Relaxed structures: YbRh2Si2

In YbRh2Si2, one Rh atom in 10 was replaced by Fe, Cu or Pd. All runs used one cell of 25 atoms, in which the atoms and the lattice relaxed.

YbRh2Si2 (I4/mmm), relaxed in r2SCAN+rVV10:
{"group": "I4/mmm", "cell": {"a": 4.029, "c": 9.906}, "sites": [["Rh", "4d", 0, 0.5, 0.25], ["Si", "4e", 0, 0, 0.3763], ["Yb", "2a", 0, 0, 0]]}

YbRh2Si2 (I4/mmm), relaxed in HSE03:
{"group": "I4/mmm", "cell": {"a": 4.053, "c": 10.002}, "sites": [["Rh", "4d", 0, 0.5, 0.25], ["Si", "4e", 0, 0, 0.3729], ["Yb", "2a", 0, 0, 0]]}

YbRh2Si2 (I4/mmm), relaxed in HSE06:
{"group": "I4/mmm", "cell": {"a": 4.05, "c": 10.001}, "sites": [["Rh", "4d", 0, 0.5, 0.25], ["Si", "4e", 0, 0, 0.3726], ["Yb", "2a", 0, 0, 0]]}

Fe substituting for Rh in YbRh2Si2 (I4/mmm), 1 in 10, relaxed in r2SCAN:
{"group": "I-4", "cell": {"a": 9.025, "c": 9.872}, "sites": [["Fe", "2d", 0, 0.5, 0.75], ["Rh", "2c", 0, 0.5, 0.25], ["Rh", "8g", 0.0995, 0.2002, 0.7504], ["Rh", "8g", 0.1017, 0.1998, 0.2493], ["Si", "4e", 0, 0, 0.3752], ["Si", "8g", 0.0964, 0.6916, 0.873], ["Si", "8g", 0.0996, 0.7002, 0.1241], ["Yb", "2a", 0, 0, 0], ["Yb", "8g", 0.1001, 0.6992, 0.5004]]}

Fe substituting for Rh in YbRh2Si2 (I4/mmm), 1 in 10, relaxed in PBEsol:
{"group": "I-4", "cell": {"a": 8.957, "c": 9.844}, "sites": [["Fe", "2d", 0, 0.5, 0.75], ["Rh", "2c", 0, 0.5, 0.25], ["Rh", "8g", 0.0996, 0.2002, 0.7504], ["Rh", "8g", 0.1016, 0.1998, 0.2491], ["Si", "4e", 0, 0, 0.3763], ["Si", "8g", 0.0964, 0.6917, 0.874], ["Si", "8g", 0.0997, 0.7001, 0.1229], ["Yb", "2a", 0, 0, 0], ["Yb", "8g", 0.1002, 0.6995, 0.5003]]}

Fe substituting for Rh in YbRh2Si2 (I4/mmm), 1 in 10, relaxed in r2SCAN+rVV10:
{"group": "I-4", "cell": {"a": 8.996, "c": 9.84}, "sites": [["Fe", "2d", 0, 0.5, 0.75], ["Rh", "2c", 0, 0.5, 0.25], ["Rh", "8g", 0.0995, 0.2002, 0.7504], ["Rh", "8g", 0.1017, 0.1998, 0.2492], ["Si", "4e", 0, 0, 0.3756], ["Si", "8g", 0.0964, 0.6916, 0.8734], ["Si", "8g", 0.0996, 0.7002, 0.1236], ["Yb", "2a", 0, 0, 0], ["Yb", "8g", 0.1001, 0.6993, 0.5003]]}

Fe substituting for Rh in YbRh2Si2 (I4/mmm), 1 in 10, relaxed in HSE06:
{"group": "I-4", "cell": {"a": 9.056, "c": 9.924}, "sites": [["Fe", "2d", 0, 0.5, 0.75], ["Rh", "2c", 0, 0.5, 0.25], ["Rh", "8g", 0.0994, 0.1996, 0.7501], ["Rh", "8g", 0.1021, 0.1998, 0.2491], ["Si", "4e", 0, 0, 0.3716], ["Si", "8g", 0.0958, 0.6905, 0.8691], ["Si", "8g", 0.0995, 0.7006, 0.1283], ["Yb", "2a", 0, 0, 0], ["Yb", "8g", 0.1, 0.699, 0.5005]]}

Cu substituting for Rh in YbRh2Si2 (I4/mmm), 1 in 10, relaxed in r2SCAN:
{"group": "I-4", "cell": {"a": 9.02, "c": 9.941}, "sites": [["Cu", "2d", 0, 0.5, 0.75], ["Rh", "2c", 0, 0.5, 0.25], ["Rh", "8g", 0.0988, 0.2018, 0.7501], ["Rh", "8g", 0.1009, 0.1998, 0.2496], ["Si", "4e", 0, 0, 0.3761], ["Si", "8g", 0.1001, 0.7005, 0.1239], ["Si", "8g", 0.1007, 0.7006, 0.8783], ["Yb", "2a", 0, 0, 0], ["Yb", "8g", 0.0998, 0.7, 0.5001]]}

Cu substituting for Rh in YbRh2Si2 (I4/mmm), 1 in 10, relaxed in PBEsol:
{"group": "I-4", "cell": {"a": 8.931, "c": 9.948}, "sites": [["Cu", "2d", 0, 0.5, 0.75], ["Rh", "2c", 0, 0.5, 0.25], ["Rh", "8g", 0.0987, 0.203, 0.75], ["Rh", "8g", 0.1003, 0.1993, 0.2495], ["Si", "4e", 0, 0, 0.3774], ["Si", "8g", 0.1006, 0.7004, 0.1231], ["Si", "8g", 0.1006, 0.7009, 0.88], ["Yb", "2a", 0, 0, 0], ["Yb", "8g", 0.0998, 0.7001, 0.4997]]}

Cu substituting for Rh in YbRh2Si2 (I4/mmm), 1 in 10, relaxed in r2SCAN+rVV10:
{"group": "I-4", "cell": {"a": 8.985, "c": 9.918}, "sites": [["Cu", "2d", 0, 0.5, 0.75], ["Rh", "2c", 0, 0.5, 0.25], ["Rh", "8g", 0.0988, 0.2021, 0.7501], ["Rh", "8g", 0.1008, 0.1996, 0.2495], ["Si", "4e", 0, 0, 0.3767], ["Si", "8g", 0.1003, 0.7004, 0.1235], ["Si", "8g", 0.1006, 0.7005, 0.8788], ["Yb", "2a", 0, 0, 0], ["Yb", "8g", 0.0998, 0.7, 0.5]]}

Cu substituting for Rh in YbRh2Si2 (I4/mmm), 1 in 10, relaxed in HSE06:
{"group": "I-4", "cell": {"a": 9.008, "c": 10.081}, "sites": [["Cu", "2d", 0, 0.5, 0.75], ["Rh", "2c", 0, 0.5, 0.25], ["Rh", "8g", 0.0985, 0.2041, 0.7498], ["Rh", "8g", 0.0996, 0.1992, 0.2498], ["Si", "4e", 0, 0, 0.3732], ["Si", "8g", 0.1012, 0.7006, 0.1276], ["Si", "8g", 0.1019, 0.7043, 0.8779], ["Yb", "2a", 0, 0, 0], ["Yb", "8g", 0.0995, 0.7001, 0.4996]]}

Pd substituting for Rh in YbRh2Si2 (I4/mmm), 1 in 10, relaxed in r2SCAN (doubtful):
{"group": "I-4", "cell": {"a": 9.03, "c": 9.984}, "sites": [["Pd", "2d", 0, 0.5, 0.75], ["Rh", "2c", 0, 0.5, 0.25], ["Rh", "8g", 0.0992, 0.1997, 0.2504], ["Rh", "8g", 0.0996, 0.2016, 0.7496], ["Si", "4e", 0, 0, 0.3762], ["Si", "8g", 0.1006, 0.7003, 0.1245], ["Si", "8g", 0.102, 0.7047, 0.879], ["Yb", "2a", 0, 0, 0], ["Yb", "8g", 0.0996, 0.7001, 0.4995]]}

Pd substituting for Rh in YbRh2Si2 (I4/mmm), 1 in 10, relaxed in PBEsol:
{"group": "I-4", "cell": {"a": 8.96, "c": 9.957}, "sites": [["Pd", "2d", 0, 0.5, 0.75], ["Rh", "2c", 0, 0.5, 0.25], ["Rh", "8g", 0.0992, 0.1997, 0.2504], ["Rh", "8g", 0.0996, 0.2016, 0.7496], ["Si", "4e", 0, 0, 0.3773], ["Si", "8g", 0.1006, 0.7003, 0.1234], ["Si", "8g", 0.1018, 0.7045, 0.8797], ["Yb", "2a", 0, 0, 0], ["Yb", "8g", 0.0997, 0.7002, 0.4995]]}

Pd substituting for Rh in YbRh2Si2 (I4/mmm), 1 in 10, relaxed in r2SCAN+rVV10:
{"group": "I-4", "cell": {"a": 8.999, "c": 9.954}, "sites": [["Pd", "2d", 0, 0.5, 0.75], ["Rh", "2c", 0, 0.5, 0.25], ["Rh", "8g", 0.0992, 0.1997, 0.2504], ["Rh", "8g", 0.0996, 0.2016, 0.7496], ["Si", "4e", 0, 0, 0.3767], ["Si", "8g", 0.1006, 0.7003, 0.1241], ["Si", "8g", 0.1019, 0.7047, 0.8794], ["Yb", "2a", 0, 0, 0], ["Yb", "8g", 0.0996, 0.7001, 0.4996]]}

Pd substituting for Rh in YbRh2Si2 (I4/mmm), 1 in 10, relaxed in HSE03:
{"group": "I-4", "cell": {"a": 9.051, "c": 10.054}, "sites": [["Pd", "2d", 0, 0.5, 0.75], ["Rh", "2c", 0, 0.5, 0.25], ["Rh", "8g", 0.099, 0.1997, 0.2503], ["Rh", "8g", 0.0996, 0.2018, 0.7496], ["Si", "4e", 0, 0, 0.3735], ["Si", "8g", 0.1008, 0.7004, 0.1273], ["Si", "8g", 0.1023, 0.7055, 0.8764], ["Yb", "2a", 0, 0, 0], ["Yb", "8g", 0.0995, 0.7, 0.4997]]}

Pd substituting for Rh in YbRh2Si2 (I4/mmm), 1 in 10, relaxed in HSE06:
{"group": "I-4", "cell": {"a": 9.042, "c": 10.062}, "sites": [["Pd", "2d", 0, 0.5, 0.75], ["Rh", "2c", 0, 0.5, 0.25], ["Rh", "8g", 0.0989, 0.1997, 0.2503], ["Rh", "8g", 0.0996, 0.2018, 0.7496], ["Si", "4e", 0, 0, 0.3732], ["Si", "8g", 0.1008, 0.7004, 0.1275], ["Si", "8g", 0.1023, 0.7056, 0.8762], ["Yb", "2a", 0, 0, 0], ["Yb", "8g", 0.0995, 0.7, 0.4998]]}
